Sc2InAl3As6 (Pm)

Sc2InAl3As6 was built from Sc2InGa3N6 (Pm; itself made from ScN by substitution) by replacing Ga by Al, then replacing N by As.

How was it computed?
The geometry is from r2SCAN (our DFT code, 500 eV cutoff) under symmetry constraints. Values from PBEsol (our DFT code) and the machine-learned potential PET-OMat-S follow a separate relaxation.

Computing times, on virtual CPUs of a shared Intel Xeon server
Method | k-points | One run
r2SCAN (our DFT code) | 5×9×4 | 4.4 min on 2 CPUs
r2SCAN (VASP) | 5×9×4 | not given
PBEsol (our DFT code) | 5×9×4 | 3.1 min on 2 CPUs
r2SCAN+SOC (our DFT code) | 5×9×4 | 5.8 min on 4 CPUs
HSE06 (VASP) | 3×5×2 | not given
PET-OMat-S | n/a | under 1 s on 1 CPU
One run is the wall time to compute the 12-atom cell from scratch, at fixed geometry with those k-points, plus any analysis of its bands, orbitals and charges, which differs between methods.

The density of states is a broadened average over interpolated bands, and can be 20% or more from the value at the Fermi level itself.

Where are the atoms?
data_Sc2InAl3As6
_symmetry_space_group_name_H-M 'Pm'
_symmetry_Int_Tables_number 6
_cell_length_a 6.638
_cell_length_b 3.801
_cell_length_c 9.439
_cell_angle_alpha 90
_cell_angle_beta 90.46
_cell_angle_gamma 90
loop_
_atom_site_label
_atom_site_fract_x
_atom_site_fract_y
_atom_site_fract_z
As1 0.679 0 0.1487
As2 0.1733 0.5 0.1475
As3 0.9875 0 0.5061
As4 0.8117 0.5 0.8372
As5 0.5127 0.5 0.5153
As6 0.3347 0 0.8424
Sc1 0.1617 0.5 0.673
Sc2 0.8348 0.5 0.3287
Al1 0.0022 0 0.9941
Al2 0.5004 0.5 0.0004
Al3 0.6671 0 0.6714
In1 0.335 0 0.3351

What does the calculation predict?
Formation energy (eV/atom): r2SCAN gives −0.639, PBEsol gives −0.532, PET-OMat-S gives −0.492
Volume per atom (Å³): r2SCAN gives 19.85, PBEsol gives 19.51, PET-OMat-S gives 20.33
Bulk modulus (GPa): PET-OMat-S gives 74
Density of states within 0.4 eV of E_F (states/eV per atom): r2SCAN gives 0.26, PBEsol gives 0.31

It has no band gap in r2SCAN, and the states at the Fermi level are mainly As p.

What is known of its stability?
At 0 K, PET-OMat-S finds it unstable, with imaginary vibration in a supercell of 48 atoms (down to 27i cm⁻¹).